Relaxed structures: Mn3GeO4

A uniaxial stress strained Mn3GeO4 along [010]. Positive strain is tensile. Indices refer to the conventional cell of the ordered crystal (Cm). The atoms and the rest of the lattice relaxed, so that the only stress is the imposed one.

Mn3GeO4 (Cm), spin-polarized, unstable to distortion according to a learned potential, relaxed in rev-vdW-DF2 (VASP):
{"group": "Cm", "cell": {"a": 4.307, "b": 4.117, "c": 10.601, "beta": 99.6}, "sites": [["Ge", "2a", 0.1225, 0.5, 0.4678], ["Mn", "2a", 0.0188, 0.5, 0.2123], ["Mn", "2a", 0.3247, 0, 0.7519], ["Mn", "2a", 0.4222, 0.5, 0.9846], ["O", "2a", 0.0128, 0, 0.1966], ["O", "2a", 0.2585, 0, 0.5458], ["O", "2a", 0.3351, 0.5, 0.7724], ["O", "2a", 0.4223, 0, 0.9855]]}

Mn3GeO4 (Cm), +1% uniaxial strain along [010], spin-polarized, relaxed in rev-vdW-DF2 (VASP):
{"group": "Cm", "cell": {"a": 4.279, "b": 4.159, "c": 10.587, "beta": 99.73}, "sites": [["Ge", "2a", 0.1225, 0.5, 0.4682], ["Mn", "2a", 0.0212, 0.5, 0.2119], ["Mn", "2a", 0.3234, 0, 0.7519], ["Mn", "2a", 0.4223, 0.5, 0.9845], ["O", "2a", 0.0152, 0, 0.1976], ["O", "2a", 0.2554, 0, 0.5452], ["O", "2a", 0.3336, 0.5, 0.7717], ["O", "2a", 0.4232, 0, 0.9859]]}

Mn3GeO4 (Cm), +2% uniaxial strain along [010], spin-polarized, relaxed in rev-vdW-DF2 (VASP):
{"group": "Cm", "cell": {"a": 4.257, "b": 4.2, "c": 10.565, "beta": 99.85}, "sites": [["Ge", "2a", 0.1232, 0.5, 0.4688], ["Mn", "2a", 0.0221, 0.5, 0.2113], ["Mn", "2a", 0.3226, 0, 0.752], ["Mn", "2a", 0.4229, 0.5, 0.9844], ["O", "2a", 0.0163, 0, 0.1976], ["O", "2a", 0.2538, 0, 0.5453], ["O", "2a", 0.333, 0.5, 0.7719], ["O", "2a", 0.423, 0, 0.9857]]}

Mn3GeO4 (Cm), +2% uniaxial strain along [010], other dimensions held, spin-polarized, relaxed in rev-vdW-DF2 (VASP):
{"group": "Cm", "cell": {"a": 4.31, "b": 4.2, "c": 10.606, "beta": 99.67}, "sites": [["Ge", "2a", 0.1214, 0.5, 0.4696], ["Mn", "2a", 0.0199, 0.5, 0.2101], ["Mn", "2a", 0.3243, 0, 0.7526], ["Mn", "2a", 0.4227, 0.5, 0.9839], ["O", "2a", 0.0141, 0, 0.1967], ["O", "2a", 0.2567, 0, 0.5459], ["O", "2a", 0.3347, 0.5, 0.7723], ["O", "2a", 0.423, 0, 0.9858]]}
